Computed properties of Ta5V4Co (P4/mmm)

Ta5V4Co was modelled from Ti5Mn4Co (P4/mmm) by replacing Ti by Ta, then replacing Mn by V.

We optimised the atoms and lattice with plane-wave PBEsol in VASP, keeping the symmetry. For comparison we relaxed it with the machine-learned potential PET-OMat-S.

Computing times, on virtual CPUs of a shared Intel Xeon server
Method | k-points | One run
PBEsol (VASP) | 11×11×2 | not given
r2SCAN (GPAW) | 11×11×2 | 4.4 min on 8 CPUs
OFR2 (VASP) | 11×11×2 | not given
PET-OMat-S | n/a | under 1 s on 1 CPU
One run is the wall time to compute the 10-atom cell from scratch, at fixed geometry with those k-points, plus any analysis of its bands, orbitals and charges, which differs between methods.

The properties listed below are for a state with no moment on Co. The density of states is a broadened average over interpolated bands, and can be 20% or more from the value at the Fermi level itself.

The crystal is tetragonal (P4/mmm). Its primitive cell in fractional coordinates:
a, b, c = 3.108, 3.108, 15.529 Å; α, β, γ = 90°, 90°, 90°
Ta 0 0 0
Ta 0 0 0.2046
Ta 0 0 0.7954
Ta 0 0 0.4046
Ta 0 0 0.5954
V 0.5 0.5 0.1014
V 0.5 0.5 0.8986
V 0.5 0.5 0.3046
V 0.5 0.5 0.6954
Co 0.5 0.5 0.5

Property | Method and value
Formation energy (eV/atom) | PBEsol gives −0.037, PET-OMat-S gives −0.028
Volume per atom (Å³) | PBEsol gives 15.00, PET-OMat-S gives 15.55
Bulk modulus (GPa) | PET-OMat-S gives 181
Density of states at E_F (states/eV per atom) | PBEsol gives 1.30

It has no band gap in PBEsol, and the states at the Fermi level are mainly V d and Ta d.

At 0 K, PET-OMat-S finds no imaginary vibration in a supercell of 40 atoms.